Relaxed structures: ZrTiInC

In ZrTiInC, every Ti atom was replaced by Al, Sc, Hf or Ta. Each began in the structure of ZrTiInC, and the atoms and the lattice relaxed within its symmetry.

ZrTiInC (P-6m2), relaxed in r2SCAN (VASP):
{"group": "P-6m2", "cell": {"a": 3.253, "c": 14.618}, "sites": [["C", "2g", 0, 0, 0.2639], ["In", "1d", "1/3", "2/3", 0.5], ["In", "1e", "2/3", "1/3", 0], ["Ti", "2i", "2/3", "1/3", 0.336], ["Zr", "2h", "1/3", "2/3", 0.1751]]}

ZrAlInC (P-6m2), unstable to distortion according to a learned potential, relaxed in PBEsol (GPAW):
{"group": "P-6m2", "cell": {"a": 3.267, "c": 14.208}, "sites": [["Al", "2i", "2/3", "1/3", 0.3303], ["C", "2g", 0, 0, 0.2645], ["In", "1d", "1/3", "2/3", 0.5], ["In", "1e", "2/3", "1/3", 0], ["Zr", "2h", "1/3", "2/3", 0.174]]}

ZrScInC (P-6m2), relaxed in PBEsol (GPAW):
{"group": "P-6m2", "cell": {"a": 3.318, "c": 14.986}, "sites": [["C", "2g", 0, 0, 0.2464], ["In", "1d", "1/3", "2/3", 0.5], ["In", "1e", "2/3", "1/3", 0], ["Sc", "2i", "2/3", "1/3", 0.3318], ["Zr", "2h", "1/3", "2/3", 0.1674]]}

ZrHfInC (P-6m2), relaxed in PBEsol (GPAW):
{"group": "P-6m2", "cell": {"a": 3.309, "c": 14.798}, "sites": [["C", "2g", 0, 0, 0.253], ["Hf", "2i", "2/3", "1/3", 0.3338], ["In", "1d", "1/3", "2/3", 0.5], ["In", "1e", "2/3", "1/3", 0], ["Zr", "2h", "1/3", "2/3", 0.1688]]}

ZrTaInC (P-6m2), relaxed in PBEsol (GPAW):
{"group": "P-6m2", "cell": {"a": 3.203, "c": 14.713}, "sites": [["C", "2g", 0, 0, 0.2597], ["In", "1d", "1/3", "2/3", 0.5], ["In", "1e", "2/3", "1/3", 0], ["Ta", "2i", "2/3", "1/3", 0.3392], ["Zr", "2h", "1/3", "2/3", 0.1711]]}

ZrHfInC (P-6m2), held on the lattice of ZrTiInC, relaxed in r2SCAN (VASP):
{"group": "P-6m2", "cell": {"a": 3.253, "c": 14.622}, "sites": [["C", "2g", 0, 0, 0.2543], ["Hf", "2i", "2/3", "1/3", 0.3354], ["In", "1d", "1/3", "2/3", 0.5], ["In", "1e", "2/3", "1/3", 0], ["Zr", "2h", "1/3", "2/3", 0.1676]]}

ZrHfInC (P-6m2), held on the lattice of ZrTiInC, relaxed in PBEsol (GPAW):
{"group": "P-6m2", "cell": {"a": 3.22, "c": 14.47}, "sites": [["C", "2g", 0, 0, 0.2527], ["Hf", "2i", "2/3", "1/3", 0.3358], ["In", "1d", "1/3", "2/3", 0.5], ["In", "1e", "2/3", "1/3", 0], ["Zr", "2h", "1/3", "2/3", 0.1667]]}
